Relaxed structures: InGa3As4

In InGa3As4, one Ga atom in 12 (site 1 of 2) was replaced by Al or Sn. All runs used one cell of 32 atoms, in which the atoms and the lattice relaxed.

Al substituting for Ga (site 1 of 2) in InGa3As4 (Amm2), 1 in 12, relaxed in r2SCAN (VASP):
32
Lattice="0 8.1851 -0.001 -8.1656 4.0919 5.7835 8.1656 4.0919 5.7835" pbc="T T T"
Ga 0.002 4.093 0.004
In 0.002 8.188 0.006
As -0.001 2.127 1.504
As 0 6.063 1.501
Al -2.041 2.044 2.89
Ga 2.043 2.045 2.89
Ga -2.041 6.138 2.893
Ga 2.043 6.137 2.89
As -2.041 4.088 4.21
As 2.041 4.092 4.217
As -6.124 8.184 4.337
As -2.041 8.185 4.336
As 2.041 8.184 4.337
As 6.124 8.184 4.338
Ga -4.082 8.181 5.789
Ga -0.001 8.181 5.789
Ga 4.081 8.185 5.788
In -4.081 12.278 5.787
In -0.002 12.278 5.787
In 4.081 12.28 5.789
As -4.082 6.214 7.286
As -0.001 6.214 7.286
As 4.084 6.218 7.288
As -4.082 10.153 7.282
As -0.001 10.153 7.282
As 4.082 10.155 7.284
Ga -2.041 6.139 8.677
Ga 2.04 6.137 8.674
Ga -2.041 10.229 8.674
Ga 2.04 10.229 8.673
As -2.041 8.185 10.002
As 2.042 8.184 10

Al substituting for Ga (site 1 of 2) in InGa3As4 (Amm2), 1 in 12, relaxed in PBEsol (GPAW):
32
Lattice="0 8.1985 -0.0012 -8.1785 4.0984 5.7863 8.1785 4.0984 5.7863" pbc="T T T"
Ga 0.001 4.1 0.001
In 0.001 8.202 0.01
As -0.003 2.125 1.502
As 0.001 6.078 1.496
Ga -2.045 6.15 2.894
Ga 2.046 6.151 2.892
Al -2.045 10.242 2.891
Ga 2.046 10.245 2.891
As -2.045 4.091 4.221
As 2.045 4.099 4.231
As -6.134 8.198 4.339
As -2.045 8.199 4.337
As 2.045 8.198 4.339
As 6.134 8.198 4.339
Ga -4.089 8.195 5.787
Ga 0 8.195 5.787
Ga 4.088 8.198 5.787
In -4.086 12.296 5.791
In -0.003 12.296 5.791
In 4.088 12.3 5.796
As -4.088 6.218 7.282
As -0.001 6.218 7.282
As 4.093 6.223 7.288
As -4.088 10.174 7.281
As -0.001 10.174 7.281
As 4.089 10.176 7.282
Ga -2.045 10.249 8.679
Ga 2.043 10.249 8.678
Ga -2.045 14.345 8.68
Ga 2.043 14.344 8.678
As -2.045 8.198 10.019
As 2.044 8.198 10.017

Sn substituting for Ga (site 1 of 2) in InGa3As4 (Amm2), 1 in 12, relaxed in r2SCAN (VASP):
32
Lattice="0 8.2655 -0.0115 -8.2265 4.1246 5.8204 8.2265 4.1246 5.8204" pbc="T T T"
As 0.112 2.165 1.404
As 0.005 6.12 1.494
Ga -2.057 6.195 2.868
Ga 2.055 6.199 2.901
Sn -2.057 10.314 2.916
Ga 2.069 10.324 2.918
As 2.039 4.131 4.232
As -2.057 4.251 4.331
As -6.149 8.26 4.35
As 2.036 8.26 4.35
As -2.057 8.114 4.466
Ga 4.104 8.3 5.768
In 4.105 12.364 5.782
Ga -4.145 8.231 5.862
Ga 0.031 8.231 5.862
In -4.15 12.393 5.858
In 0.037 12.393 5.858
As 4.001 6.29 7.224
As -4.114 10.234 7.329
As 0.001 10.234 7.329
As 4.108 10.245 7.314
As -4.119 6.262 7.363
As 0.006 6.262 7.363
Ga -2.057 10.325 8.721
Ga 2.058 10.324 8.722
Ga 2.044 14.449 8.739
Ga -2.057 14.453 8.722
As -2.057 8.258 10.054
As 2.074 8.256 10.052
As -2.057 12.39 10.165
Ga 0.009 12.424 11.589
In 0.008 16.489 11.602

Sn substituting for Ga (site 1 of 2) in InGa3As4 (Amm2), 1 in 12, relaxed in PBEsol (GPAW):
32
Lattice="0 8.2668 -0.0087 -8.2422 4.1272 5.8221 8.2422 4.1272 5.8221" pbc="T T T"
As 0.107 2.153 1.41
As 0.009 6.126 1.494
Ga -2.061 6.204 2.862
Ga 2.063 6.203 2.905
Sn -2.061 10.322 2.911
Ga 2.079 10.323 2.925
As 2.047 4.134 4.247
As -2.061 4.243 4.341
As -6.167 8.26 4.356
As 2.046 8.26 4.356
As -2.061 8.141 4.457
Ga 4.117 8.302 5.773
In 4.117 12.365 5.788
Ga -4.156 8.242 5.856
Ga 0.035 8.242 5.856
In -4.159 12.393 5.86
In 0.038 12.393 5.86
As 4.014 6.28 7.233
As -4.121 10.245 7.331
As 0 10.245 7.331
As 4.112 10.254 7.317
As -4.123 6.261 7.353
As 0.002 6.261 7.353
Ga -2.061 10.331 8.727
Ga 2.058 10.33 8.727
Ga -2.061 14.454 8.727
Ga 2.043 14.45 8.747
As -2.061 8.261 10.068
As 2.074 8.261 10.069
As -2.061 12.394 10.171
Ga 0.004 12.429 11.595
In 0.004 16.492 11.61
